Relaxed structures: IrAsTe

In IrAsTe, a fraction x of the Te atoms was replaced by Se. Every composition used one cell of 12 atoms with 4 of these sites, and the atoms and the lattice relaxed.

IrAsTe (P213), relaxed in vdW-DF2 (VASP):
{"group": "P2_13", "cell": {"a": 6.469}, "sites": [["As", "4a", 0.1221, 0.8779, 0.3779], ["Ir", "4a", 0.012, 0.012, 0.012], ["Te", "4a", 0.1214, 0.6214, 0.8786]]}

IrAsTe (P213), relaxed in rev-vdW-DF2 (CP2K):
{"group": "P2_13", "cell": {"a": 6.258}, "sites": [["As", "4a", 0.1231, 0.8769, 0.3769], ["Ir", "4a", 0.0131, 0.0131, 0.0131], ["Te", "4a", 0.1229, 0.6229, 0.8771]]}

Ir4As4Te3Se (R3), relaxed in r2SCAN (our DFT code):
{"group": "R3", "cell": {"a": 8.672, "c": 10.724}, "sites": [["As", "3a", 0, 0, 0.6172], ["As", "9b", 0.0855, 0.6691, 0.7932], ["Ir", "3a", 0, 0, 0.011], ["Ir", "9b", 0.1581, 0.8203, 0.33], ["Se", "3a", 0, 0, 0.3816], ["Te", "9b", 0.0049, 0.2525, 0.8736]]}

Ir4As4Te3Se (R3), relaxed in vdW-DF2 (VASP):
{"group": "R3", "cell": {"a": 9.049, "c": 11.168}, "sites": [["As", "3a", 0, 0, 0.6175], ["As", "9b", 0.0853, 0.669, 0.7932], ["Ir", "3a", 0, 0, 0.0122], ["Ir", "9b", 0.1582, 0.8185, 0.3294], ["Se", "3a", 0, 0, 0.3814], ["Te", "9b", 0.0052, 0.2526, 0.8737]]}

Ir2As2TeSe (P21), relaxed in r2SCAN (our DFT code):
{"group": "P2_1", "cell": {"a": 6.095, "b": 6.097, "c": 6.097, "beta": 90.87}, "sites": [["As", "2a", 0.1183, 0.8809, 0.1343], ["As", "2a", 0.3761, 0.1226, 0.6243], ["Ir", "2a", 0.0101, 0.0083, 0.7555], ["Ir", "2a", 0.4929, 0.9906, 0.2619], ["Se", "2a", 0.1178, 0.6179, 0.632], ["Te", "2a", 0.3791, 0.3796, 0.1288]]}

Ir2As2TeSe (P21), relaxed in vdW-DF2 (VASP):
{"group": "P2_1", "cell": {"a": 6.356, "b": 6.359, "c": 6.357, "beta": 90.69}, "sites": [["As", "2a", 0.1183, 0.3806, 0.6339], ["As", "2a", 0.3761, 0.6225, 0.1246], ["Ir", "2a", 0.0108, 0.5105, 0.258], ["Ir", "2a", 0.49, 0.489, 0.7627], ["Se", "2a", 0.1182, 0.118, 0.1316], ["Te", "2a", 0.3794, 0.8794, 0.6291]]}

Ir2As2TeSe (P21), relaxed in rev-vdW-DF2 (CP2K):
{"group": "P2_1", "cell": {"a": 6.141, "b": 6.142, "c": 6.143, "beta": 91.14}, "sites": [["As", "2a", 0.1196, 0.8795, 0.1336], ["As", "2a", 0.3746, 0.1239, 0.6224], ["Ir", "2a", 0.0119, 0.0085, 0.7544], ["Ir", "2a", 0.4938, 0.9897, 0.2641], ["Se", "2a", 0.1188, 0.6195, 0.6305], ["Te", "2a", 0.3777, 0.3789, 0.1277]]}

Ir4As4TeSe3 (R3), relaxed in r2SCAN (our DFT code):
{"group": "R3", "cell": {"a": 8.574, "c": 10.365}, "sites": [["As", "3a", 0, 0, 0.6253], ["As", "9b", 0.0868, 0.676, 0.7928], ["Ir", "3a", 0, 0, 0.0057], ["Ir", "9b", 0.1644, 0.8233, 0.331], ["Se", "9b", 0.0102, 0.2551, 0.8726], ["Te", "3a", 0, 0, 0.3795]]}

Ir4As4TeSe3 (R3), relaxed in vdW-DF2 (VASP):
{"group": "R3", "cell": {"a": 8.933, "c": 10.828}, "sites": [["As", "3a", 0, 0, 0.6252], ["As", "9b", 0.0868, 0.6757, 0.7927], ["Ir", "3a", 0, 0, 0.0078], ["Ir", "9b", 0.1619, 0.8204, 0.3305], ["Se", "9b", 0.0097, 0.2549, 0.8725], ["Te", "3a", 0, 0, 0.3798]]}

IrAsSe (P213), relaxed in r2SCAN (our DFT code):
{"group": "P2_13", "cell": {"a": 5.973}, "sites": [["As", "4a", 0.1193, 0.8807, 0.3807], ["Ir", "4a", 0.005, 0.005, 0.005], ["Se", "4a", 0.1169, 0.6169, 0.8831]]}

IrAsSe (P213), relaxed in vdW-DF2 (VASP):
{"group": "P2_13", "cell": {"a": 6.229}, "sites": [["As", "4a", 0.1195, 0.8805, 0.3805], ["Ir", "4a", 0.0075, 0.0075, 0.0075], ["Se", "4a", 0.1172, 0.6172, 0.8828]]}

IrAsSe (P213), relaxed in rev-vdW-DF2 (CP2K):
{"group": "P2_13", "cell": {"a": 6.01}, "sites": [["As", "4a", 0.1209, 0.8791, 0.3791], ["Ir", "4a", 0.0043, 0.0043, 0.0043], ["Se", "4a", 0.118, 0.618, 0.882]]}
